CuMg2GaS4 (I-4)

CuMg2GaS4 was built from CuHg2GaS4 (I-4) by replacing Hg by Mg.

r2SCAN: meta-GGA DFT (our DFT code), gave the structure
HSE06: hybrid DFT (our DFT code), relaxed for itself
PBEsol: plane-wave DFT (our DFT code), relaxed for itself
PBEsol+U: plane-wave DFT (VASP; U = 7 eV on Cu d, U = 5 eV on Zn d), at the r2SCAN geometry

Computing times, on virtual CPUs of a shared AMD EPYC server
Method | k-points | One run
r2SCAN (our DFT code) | 7×7×7 | 93 s on 1 CPU
PBEsol (our DFT code) | 7×7×7 | 64 s on 1 CPU
PBEsol+U (VASP) | 7×7×7 | not given
MS2 (GPAW) | 7×7×7 | not given
MVS (VASP) | 7×7×7 | not given
HSE06 (our DFT code) | 3×3×3 | 60 s on 1 CPU
HISS (our DFT code) | 3×3×3 | 54 s on 1 CPU
One run is the wall time to compute the 8-atom cell from scratch, at fixed geometry with those k-points, plus any analysis of its bands, orbitals and charges, which differs between methods. Semilocal runs correct the energies, forces and stresses of HSE06 (our DFT code) and HISS (our DFT code) for a coarse k-mesh, and a single run's time leaves them out.

The formation energy's elemental references include the S8 molecule. The HSE06 k-mesh is coarse, which can put its gap about 0.05 eV off.

Band gap (eV): r2SCAN gives 2.11, HSE06 gives 2.97, PBEsol gives 1.64, PBEsol+U gives 2.17
Formation energy (eV/atom): r2SCAN gives −1.179, HSE06 gives −1.142, PBEsol gives −1.005
Volume per atom (Å³): r2SCAN gives 20.58, HSE06 gives 20.80, PBEsol gives 20.33
Mean static permittivity: PBEsol gives 8.3
Bulk modulus (GPa): PBEsol gives 71
Harmonic-mean electron mass (m_e): r2SCAN gives 0.255, HSE06 gives 0.246, PBEsol gives 0.212, PBEsol+U gives 0.225
Harmonic-mean hole mass (m_e): HSE06 gives 0.82, PBEsol+U gives 0.62

In r2SCAN the gap is direct; the valence edge is mainly Cu d and S p.

At 0 K, r2SCAN finds no imaginary vibration at the zone centre.

The crystal is tetragonal (I-4). Its primitive cell in fractional coordinates:
a, b, c = 6.704, 6.704, 6.704 Å; α, β, γ = 131.68°, 131.68°, 70.74°
S 0.6466 0.1279 0.0252
S 0.8721 0.8973 0.5187
S 0.1027 0.6214 0.9748
S 0.3786 0.3534 0.4813
Cu 0 0 0
Ga 0.75 0.25 0.5
Mg 0.5 0.5 0
Mg 0.25 0.75 0.5

Mg has 4 S at 2.44 to 2.45 Å; Ga has 4 S at 2.29 Å; Cu has 4 S at 2.32 Å.